Relaxed structures: Al3InN4

The In and Al atoms of Al3InN4 were arranged in different patterns on the sites that they share. All patterns used one cell of 16 atoms with 8 of these sites, and the atoms and the lattice relaxed.

Al3InN4 (Amm2), Ima2 order, relaxed in PBE (VASP):
{"group": "Amm2", "cell": {"a": 3.219, "b": 6.47, "c": 9.144}, "sites": [["Al", "2b", 0.5, 0, 0.1266], ["Al", "4d", 0, 0.2483, 0.3746], ["In", "2b", 0.5, 0, 0.6261], ["N", "2a", 0, 0, 0.4787], ["N", "2a", 0, 0, 0.9997], ["N", "4e", 0.5, 0.2308, 0.2598]]}
